Orthorhombic Ni2AgAl3 from first principles

This crystal was modelled from Ru2CuAl3 (Cmmm) by replacing Ru by Ni, then replacing Cu by Ag.

The geometry is from r2SCAN (our DFT code, 500 eV cutoff) under symmetry constraints. Values from the hybrid HSE06 (our DFT code), PBEsol (our DFT code) and the machine-learned potential MACE-MPA-0 follow a separate relaxation.

Computing times, on virtual CPUs of a shared AMD EPYC server
Method | k-points | One run
r2SCAN (our DFT code) | 10×10×13 | 62 s on 1 CPU
r2SCAN (VASP) | 10×10×13 | not given
PBEsol (our DFT code) | 10×10×13 | 47 s on 1 CPU
r2SCAN+rVV10 (our DFT code) | 10×10×13 | 42 s on 1 CPU
HSE06 (our DFT code) | 8×8×11 | 40 s on 6 CPUs
MACE-MPA-0 | n/a | under 1 s on 1 CPU
One run is the wall time to compute the 6-atom cell from scratch, at fixed geometry with those k-points, plus any analysis of its bands, orbitals and charges, which differs between methods.

The properties listed below are for a state with no moment on Ni. HSE06 tends to make a metal's bands too wide and its moments too large, so a GGA is often nearer to measurement. The density of states is a broadened average over interpolated bands, and can be 20% or more from the value at the Fermi level itself.

Formation energy (eV/atom): r2SCAN gives −0.397, HSE06 gives −0.441, PBEsol gives −0.423, MACE-MPA-0 gives −0.379
Volume per atom (Å³): r2SCAN gives 13.14, HSE06 gives 13.21, PBEsol gives 13.07, MACE-MPA-0 gives 13.47
Bulk modulus (GPa): HSE06 gives 145, PBEsol gives 151, MACE-MPA-0 gives 136
Density of states at E_F (states/eV per atom): r2SCAN gives 0.29, HSE06 gives 0.21, PBEsol gives 0.31
Shear modulus (GPa): HSE06 gives 59, PBEsol gives 57, MACE-MPA-0 gives 34
Debye temperature from elasticity (K): HSE06 gives 428, PBEsol gives 419, MACE-MPA-0 gives 327

It has no band gap in r2SCAN. It has none in HSE06 either. RPA@r2SCAN in the program VASP has no result, as it didn't converge within the allowed steps. The force field EAM has no result, as it relaxes the crystal to another structure.

At 0 K, r2SCAN finds no imaginary vibration at the zone centre.

The crystal is orthorhombic (Cmmm). Its primitive cell in fractional coordinates:
a, b, c = 6.645, 6.645, 2.956 Å; α, β, γ = 90°, 90°, 142.86°
Al 0.5 0.5 0.5
Al 0.8203 0.1797 0.5
Al 0.1797 0.8203 0.5
Ag 0 0 0
Ni 0.6637 0.3363 0
Ni 0.3363 0.6637 0